Computed properties of Li3Ba3SbBi2 (P-62m)

Li3Ba3SbBi2 was derived from Na3Ba3SbBi2 (P-62m) by replacing Na by Li.

Structure relaxed by PBEsol in the program GPAW. Relaxed separately: the hybrid HSE06 (VASP), the machine-learned potential MACE-MPA-0 and r2SCAN (GPAW).

Computing times, on virtual CPUs of a shared Intel Xeon server
Method | k-points | One run
PBEsol (GPAW) | 4×4×5 | 2 min on 2 CPUs
r2SCAN (GPAW) | 4×4×5 | 3.1 min on 6 CPUs
DD-RSH-CAM (VASP) | 2×2×3 | not given
HSE06 (VASP) | 2×2×3 | not given
MACE-MPA-0 | n/a | under 1 s on 1 CPU
One run is the wall time to compute the 9-atom cell from scratch, at fixed geometry with those k-points, plus any analysis of its bands, orbitals and charges, which differs between methods. One run of DD-RSH-CAM (VASP) leaves out the run for its permittivity. Semilocal runs correct the energies, forces and stresses of HSE06 (VASP) for a coarse k-mesh, and a single run's time leaves them out.

Spin-orbit coupling is left out of the properties listed below, though the crystal holds Bi and Sb. The HSE06 k-mesh is coarse, which can put its gap about 0.05 eV off.

The crystal is hexagonal (P-62m). Its primitive cell in extended XYZ format, in Å:
9
Lattice="8.2063 0 0 -4.1031 7.1068 0 0 0 4.9855" pbc="T T T"
Li 1.907 0 0
Li 3.15 5.456 0
Li -0.953 1.651 0
Sb 0 0 2.493
Ba 4.763 0 2.493
Ba 1.721 2.982 2.493
Ba -2.382 4.125 2.493
Bi 0 4.738 0
Bi 4.103 2.369 0

Property | Method and value
Band gap (eV) | PBEsol gives 0.51, HSE06 gives 1.17, r2SCAN gives 0.95
Formation energy (eV/atom) | PBEsol gives −0.855, HSE06 gives −0.976, MACE-MPA-0 gives −0.802
Volume per atom (Å³) | PBEsol gives 32.31, HSE06 gives 33.21, MACE-MPA-0 gives 33.41, r2SCAN gives 33.86
Bulk modulus (GPa) | PBEsol gives 30, MACE-MPA-0 gives 25, r2SCAN gives 29
Harmonic-mean electron mass (m_e) | PBEsol gives 0.243, HSE06 gives 0.286
Harmonic-mean hole mass (m_e) | PBEsol gives 0.16, HSE06 gives 0.21
Shear modulus (GPa) | PBEsol gives 18, MACE-MPA-0 gives 16, r2SCAN gives 16
Debye temperature from elasticity (K) | PBEsol gives 185, MACE-MPA-0 gives 177, r2SCAN gives 179

In PBEsol the gap is direct; the valence edge is mainly Bi p; the conduction edge is mainly Ba d.

At 0 K, PBEsol finds no imaginary vibration at the zone centre.